Relaxed structures: Zn2HfSnO6

A uniaxial stress strained Zn2HfSnO6 along [11-20]. Positive strain is tensile. The atoms and the rest of the lattice relaxed, so that the only stress is the imposed one.

Zn2HfSnO6 (R3), -0.5% uniaxial strain along [11-20], relaxed in PBEsol (VASP):
10
Lattice="2.6245 -4.7348 -1.5236 0.0013 -4.7353 3.051 -2.6218 -4.7333 -1.5235" pbc="T T T"
O 0.74 -8.116 -1.619
O -0.858 -5.762 -1.37
O 1.615 -5.76 -0.062
Zn -0.002 -11.164 0.006
Sn 0.002 -7.093 0
Zn 0.005 -3.956 0.001
Hf -0.001 -0.028 -0.002
O -1.76 -8.12 0.168
O -0.749 -5.764 1.439
O 1.027 -8.112 1.456

Zn2HfSnO6 (R3), +0.5% uniaxial strain along [11-20], relaxed in PBEsol (VASP):
10
Lattice="2.6487 -4.7185 -1.5205 -0.0007 -4.718 3.038 -2.6503 -4.7194 -1.5206" pbc="T T T"
O 0.745 -8.091 -1.615
O -0.873 -5.744 -1.371
O 1.625 -5.746 -0.066
Zn 0.002 -11.119 -0.005
Sn -0.002 -7.071 0
Zn -0.004 -3.935 -0.002
Hf 0.001 -0.03 0.002
O -1.781 -8.088 0.165
O 1.034 -8.095 1.446
O -0.759 -5.744 1.432

Zn2HfSnO6 (R3), +1% uniaxial strain along [11-20], relaxed in PBEsol (VASP):
10
Lattice="2.661 -4.7107 -1.519 -0.0015 -4.7095 3.0317 -2.6644 -4.7125 -1.5192" pbc="T T T"
O 0.748 -8.078 -1.613
O -0.88 -5.735 -1.371
O 1.631 -5.739 -0.068
Zn 0.004 -11.096 -0.011
Sn -0.003 -7.06 0
Zn -0.008 -3.923 -0.003
Hf 0.002 -0.031 0.005
O -1.791 -8.074 0.163
O 1.038 -8.086 1.442
O -0.763 -5.735 1.429

Zn2HfSnO6 (R3), +1% uniaxial strain along [11-20], other dimensions held, relaxed in PBEsol (VASP):
10
Lattice="2.6627 -4.7264 -1.5221 0 -4.7264 3.0442 -2.6627 -4.7264 -1.5221" pbc="T T T"
O 0.749 -8.107 -1.614
O -0.881 -5.757 -1.372
O 1.637 -5.761 -0.069
Zn 0.005 -11.131 -0.004
Sn -0.001 -7.08 0.003
Zn -0.005 -3.925 -0.002
Hf 0.002 -0.03 0.004
O -1.786 -8.104 0.168
O 1.04 -8.114 1.448
O -0.76 -5.758 1.439
